Relaxed structures: NbGa3

The amount of Mo in NbGa3 was varied, by putting it in place of one Nb atom in cells of 64, 36 and 20 atoms. In each cell the atoms and the lattice relaxed.

Mo substituting for Nb in NbGa3 (I4/mmm), 6.25% Mo, relaxed in PBEsol:
{"group": "I4/mmm", "cell": {"a": 10.666, "c": 17.327}, "sites": [["Ga", "4d", 0, 0.5, 0.25], ["Ga", "4e", 0, 0, 0.2504], ["Ga", "8f", 0.25, 0.25, 0.25], ["Ga", "8i", 0, 0.248, 0], ["Ga", "8j", 0, 0.2502, 0.5], ["Ga", "16m", 0.1249, 0.1249, 0.1249], ["Ga", "16m", 0.1251, 0.1251, 0.3749], ["Ga", "32o", 0.1249, 0.3749, 0.1249], ["Mo", "2a", 0, 0, 0], ["Nb", "2b", 0, 0, 0.5], ["Nb", "4c", 0, 0.5, 0], ["Nb", "8h", 0.2494, 0.2494, 0], ["Nb", "16n", 0, 0.2495, 0.2494]]}

Mo substituting for Nb in NbGa3 (I4/mmm), 11.1% Mo, relaxed in PBEsol:
{"group": "I4/mmm", "cell": {"a": 11.308, "c": 8.653}, "sites": [["Ga", "2b", 0, 0, 0.5], ["Ga", "4d", 0, 0.5, 0.25], ["Ga", "8h", 0.1654, 0.1654, 0], ["Ga", "8j", 0, 0.3336, 0.5], ["Ga", "16k", 0.1667, 0.3333, 0.25], ["Ga", "16n", 0, 0.1667, 0.2497], ["Mo", "2a", 0, 0, 0], ["Nb", "8h", 0.1666, 0.1666, 0.5], ["Nb", "8i", 0, 0.3328, 0]]}

Mo substituting for Nb in NbGa3 (I4/mmm), 20% Mo, relaxed in PBEsol:
{"group": "I4/m", "cell": {"a": 8.419, "c": 8.635}, "sites": [["Ga", "2b", 0, 0, 0.5], ["Ga", "4d", 0, 0.5, 0.25], ["Ga", "8h", 0.0987, 0.2976, 0], ["Ga", "16i", 0.0999, 0.8002, 0.2495], ["Mo", "2a", 0, 0, 0], ["Nb", "8h", 0.0995, 0.2989, 0.5]]}
